Relaxed structures: Sn3S2Se4

In Sn3S2Se4, one Sn atom in 12 (site 2 of 3) was replaced by Nb or Bi. All runs used one cell of 36 atoms, in which the atoms and the lattice relaxed.

Sn3S2Se4 (P3m1), relaxed in r2SCAN+D3(BJ) (VASP):
{"group": "P3m1", "cell": {"a": 3.77, "c": 18.48}, "sites": [["S", "1c", "2/3", "1/3", 0.0839], ["S", "1c", "2/3", "1/3", 0.4128], ["Se", "1a", 0, 0, 0.2495], ["Se", "1a", 0, 0, 0.5778], ["Se", "1a", 0, 0, 0.9206], ["Se", "1c", "2/3", "1/3", 0.7501], ["Sn", "1b", "1/3", "2/3", 0.0063], ["Sn", "1b", "1/3", "2/3", 0.3351], ["Sn", "1b", "1/3", "2/3", 0.6638]]}

Nb substituting for Sn (site 2 of 3) in Sn3S2Se4 (P3m1), 1 in 12, relaxed in r2SCAN+D3(BJ) (VASP):
{"group": "P3m1", "cell": {"a": 7.545, "c": 18.372}, "sites": [["Nb", "1a", 0, 0, 0.6446], ["S", "1c", "2/3", "1/3", 0.5877], ["S", "1c", "2/3", "1/3", 0.9152], ["S", "3d", 0.1633, 0.3266, 0.5882], ["S", "3d", 0.1669, 0.3337, 0.9156], ["Se", "1b", "1/3", "2/3", 0.0797], ["Se", "1b", "1/3", "2/3", 0.4236], ["Se", "1b", "1/3", "2/3", 0.752], ["Se", "1c", "2/3", "1/3", 0.2501], ["Se", "3d", 0.1668, 0.3335, 0.2501], ["Se", "3d", 0.3064, 0.1532, 0.7478], ["Se", "3d", 0.3334, 0.1667, 0.0797], ["Se", "3d", 0.3336, 0.1668, 0.4232], ["Sn", "1a", 0, 0, 0.3368], ["Sn", "1a", 0, 0, 0.9935], ["Sn", "3d", 0.5, 0.0001, 0.9935], ["Sn", "3d", 0.5, 0.0001, 0.3368], ["Sn", "3d", 0.5045, 0.0089, 0.6705]]}

Nb substituting for Sn (site 2 of 3) in Sn3S2Se4 (P3m1), 1 in 12, relaxed in PBE+D3(BJ) (VASP):
{"group": "P3m1", "cell": {"a": 7.564, "c": 17.868}, "sites": [["Nb", "1a", 0, 0, 0.643], ["S", "1c", "2/3", "1/3", 0.5845], ["S", "1c", "2/3", "1/3", 0.9121], ["S", "3d", 0.1626, 0.3252, 0.5855], ["S", "3d", 0.1671, 0.3342, 0.9128], ["Se", "1b", "1/3", "2/3", 0.0837], ["Se", "1b", "1/3", "2/3", 0.4267], ["Se", "1b", "1/3", "2/3", 0.7558], ["Se", "1c", "2/3", "1/3", 0.2456], ["Se", "3d", 0.1667, 0.3335, 0.2459], ["Se", "3d", 0.3021, 0.1511, 0.7508], ["Se", "3d", 0.3333, 0.1666, 0.0837], ["Se", "3d", 0.334, 0.167, 0.4262], ["Sn", "1a", 0, 0, 0.3364], ["Sn", "1a", 0, 0, 0.9937], ["Sn", "3d", 0.5001, 0.0001, 0.9938], ["Sn", "3d", 0.5001, 0.0002, 0.3362], ["Sn", "3d", 0.5049, 0.0097, 0.6712]]}

Bi substituting for Sn (site 2 of 3) in Sn3S2Se4 (P3m1), 1 in 12, relaxed in r2SCAN+D3(BJ) (VASP):
{"group": "P3m1", "cell": {"a": 7.572, "c": 18.512}, "sites": [["Bi", "1a", 0, 0, 0.6654], ["S", "1c", "2/3", "1/3", 0.5875], ["S", "1c", "2/3", "1/3", 0.9182], ["S", "3d", 0.1666, 0.3333, 0.9177], ["S", "3d", 0.176, 0.352, 0.5846], ["Se", "1b", "1/3", "2/3", 0.0803], ["Se", "1b", "1/3", "2/3", 0.4202], ["Se", "1b", "1/3", "2/3", 0.7511], ["Se", "1c", "2/3", "1/3", 0.2492], ["Se", "3d", 0.1665, 0.333, 0.249], ["Se", "3d", 0.3331, 0.1665, 0.0803], ["Se", "3d", 0.3333, 0.1667, 0.4206], ["Se", "3d", 0.348, 0.174, 0.7526], ["Sn", "1a", 0, 0, 0.3351], ["Sn", "1a", 0, 0, 0.9949], ["Sn", "3d", 0.0001, 0.5, 0.9951], ["Sn", "3d", 0.0001, 0.5, 0.3349], ["Sn", "3d", 0.0017, 0.5008, 0.6645]]}

Bi substituting for Sn (site 2 of 3) in Sn3S2Se4 (P3m1), 1 in 12, relaxed in PBE+D3(BJ) (VASP):
{"group": "P3m1", "cell": {"a": 7.59, "c": 18.016}, "sites": [["Bi", "1a", 0, 0, 0.6651], ["S", "1c", "2/3", "1/3", 0.584], ["S", "1c", "2/3", "1/3", 0.9154], ["S", "3d", 0.1666, 0.3332, 0.9148], ["S", "3d", 0.1757, 0.3515, 0.5811], ["Se", "1b", "1/3", "2/3", 0.084], ["Se", "1b", "1/3", "2/3", 0.4236], ["Se", "1b", "1/3", "2/3", 0.7541], ["Se", "1c", "2/3", "1/3", 0.2456], ["Se", "3d", 0.1666, 0.3332, 0.2454], ["Se", "3d", 0.333, 0.1665, 0.4241], ["Se", "3d", 0.3331, 0.1665, 0.084], ["Se", "3d", 0.348, 0.174, 0.7558], ["Sn", "1a", 0, 0, 0.3349], ["Sn", "1a", 0, 0, 0.9951], ["Sn", "3d", 0, 0.5, 0.3349], ["Sn", "3d", 0.0001, 0.5001, 0.9953], ["Sn", "3d", 0.0016, 0.5008, 0.664]]}
